Relaxed structures: AgInSe2

In AgInSe2, every Ag atom was replaced by K, Cu or Au. Each began in the structure of AgInSe2, and the atoms and the lattice relaxed within its symmetry.

AgInSe2 (R-3m), relaxed in PBEsol (our DFT code):
{"group": "R-3m", "cell": {"a": 3.94, "c": 19.33}, "sites": [["Ag", "3a", 0, 0, 0], ["In", "3b", 0, 0, 0.5], ["Se", "6c", 0, 0, 0.2503]]}

AgInSe2 (R-3m), relaxed in mBEEF (VASP):
{"group": "R-3m", "cell": {"a": 3.974, "c": 20.085}, "sites": [["Ag", "3a", 0, 0, 0], ["In", "3b", 0, 0, 0.5], ["Se", "6c", 0, 0, 0.245]]}

AgInSe2 (R-3m), relaxed in HISS (our DFT code):
{"group": "R-3m", "cell": {"a": 3.936, "c": 20.16}, "sites": [["Ag", "3a", 0, 0, 0], ["In", "3b", 0, 0, 0.5], ["Se", "6c", 0, 0, 0.2436]]}

AgInSe2 (R-3m), relaxed in HSE06 (our DFT code):
{"group": "R-3m", "cell": {"a": 3.953, "c": 20.125}, "sites": [["Ag", "3a", 0, 0, 0], ["In", "3b", 0, 0, 0.5], ["Se", "6c", 0, 0, 0.2447]]}

AgInSe2 (R-3m), relaxed in LDA (SIESTA):
{"group": "R-3m", "cell": {"a": 3.937, "c": 19.306}, "sites": [["Ag", "3a", 0, 0, 0], ["In", "3b", 0, 0, 0.5], ["Se", "6c", 0, 0, 0.2504]]}

KInSe2 (R-3m), relaxed in r2SCAN (our DFT code):
{"group": "R-3m", "cell": {"a": 4.076, "c": 22.816}, "sites": [["In", "3b", 0, 0, 0.5], ["K", "3a", 0, 0, 0], ["Se", "6c", 0, 0, 0.2327]]}

KInSe2 (R-3m), relaxed in mBEEF (VASP):
{"group": "R-3m", "cell": {"a": 4.098, "c": 22.904}, "sites": [["In", "3b", 0, 0, 0.5], ["K", "3a", 0, 0, 0], ["Se", "6c", 0, 0, 0.232]]}

KInSe2 (R-3m), relaxed in HSE06 (our DFT code):
{"group": "R-3m", "cell": {"a": 4.073, "c": 22.88}, "sites": [["In", "3b", 0, 0, 0.5], ["K", "3a", 0, 0, 0], ["Se", "6c", 0, 0, 0.2321]]}

CuInSe2 (R-3m), relaxed in PBEsol (our DFT code):
{"group": "R-3m", "cell": {"a": 3.824, "c": 18.598}, "sites": [["Cu", "3a", 0, 0, 0], ["In", "3b", 0, 0, 0.5], ["Se", "6c", 0, 0, 0.2596]]}

CuInSe2 (R-3m), relaxed in mBEEF (VASP):
{"group": "R-3m", "cell": {"a": 3.872, "c": 18.787}, "sites": [["Cu", "3a", 0, 0, 0], ["In", "3b", 0, 0, 0.5], ["Se", "6c", 0, 0, 0.2562]]}

CuInSe2 (R-3m), relaxed in HSE06 (our DFT code):
{"group": "R-3m", "cell": {"a": 3.879, "c": 18.818}, "sites": [["Cu", "3a", 0, 0, 0], ["In", "3b", 0, 0, 0.5], ["Se", "6c", 0, 0, 0.2534]]}

AuInSe2 (R-3m), unstable to distortion according to a learned potential, relaxed in r2SCAN (our DFT code):
{"group": "R-3m", "cell": {"a": 3.989, "c": 19.329}, "sites": [["Au", "3a", 0, 0, 0], ["In", "3b", 0, 0, 0.5], ["Se", "6c", 0, 0, 0.251]]}

AuInSe2 (R-3m), unstable to distortion according to a learned potential, relaxed in mBEEF (VASP):
{"group": "R-3m", "cell": {"a": 3.977, "c": 19.203}, "sites": [["Au", "3a", 0, 0, 0], ["In", "3b", 0, 0, 0.5], ["Se", "6c", 0, 0, 0.2528]]}

AuInSe2 (R-3m), unstable to distortion according to a learned potential, relaxed in HISS (our DFT code):
{"group": "R-3m", "cell": {"a": 3.955, "c": 19.492}, "sites": [["Au", "3a", 0, 0, 0], ["In", "3b", 0, 0, 0.5], ["Se", "6c", 0, 0, 0.2478]]}

AuInSe2 (R-3m), unstable to distortion according to a learned potential, relaxed in HSE06 (our DFT code):
{"group": "R-3m", "cell": {"a": 3.975, "c": 19.414}, "sites": [["Au", "3a", 0, 0, 0], ["In", "3b", 0, 0, 0.5], ["Se", "6c", 0, 0, 0.2495]]}

AuInSe2 (R-3m), unstable to distortion according to a learned potential, relaxed in LDA (SIESTA):
{"group": "R-3m", "cell": {"a": 3.963, "c": 19.102}, "sites": [["Au", "3a", 0, 0, 0], ["In", "3b", 0, 0, 0.5], ["Se", "6c", 0, 0, 0.2532]]}

KInSe2 (R-3m), held on the lattice of AgInSe2, relaxed in PBEsol (our DFT code):
{"group": "R-3m", "cell": {"a": 3.94, "c": 19.329}, "sites": [["In", "3b", 0, 0, 0.5], ["K", "3a", 0, 0, 0], ["Se", "6c", 0, 0, 0.2395]]}

KInSe2 (R-3m), held on the lattice of AgInSe2, relaxed in r2SCAN (our DFT code):
{"group": "R-3m", "cell": {"a": 3.964, "c": 19.898}, "sites": [["In", "3b", 0, 0, 0.5], ["K", "3a", 0, 0, 0], ["Se", "6c", 0, 0, 0.2384]]}

KInSe2 (R-3m), held on the lattice of AgInSe2, relaxed in mBEEF (VASP):
{"group": "R-3m", "cell": {"a": 3.975, "c": 20.085}, "sites": [["In", "3b", 0, 0, 0.5], ["K", "3a", 0, 0, 0], ["Se", "6c", 0, 0, 0.2371]]}

KInSe2 (R-3m), held on the lattice of AgInSe2, relaxed in HSE06 (our DFT code):
{"group": "R-3m", "cell": {"a": 3.953, "c": 20.127}, "sites": [["In", "3b", 0, 0, 0.5], ["K", "3a", 0, 0, 0], ["Se", "6c", 0, 0, 0.2376]]}
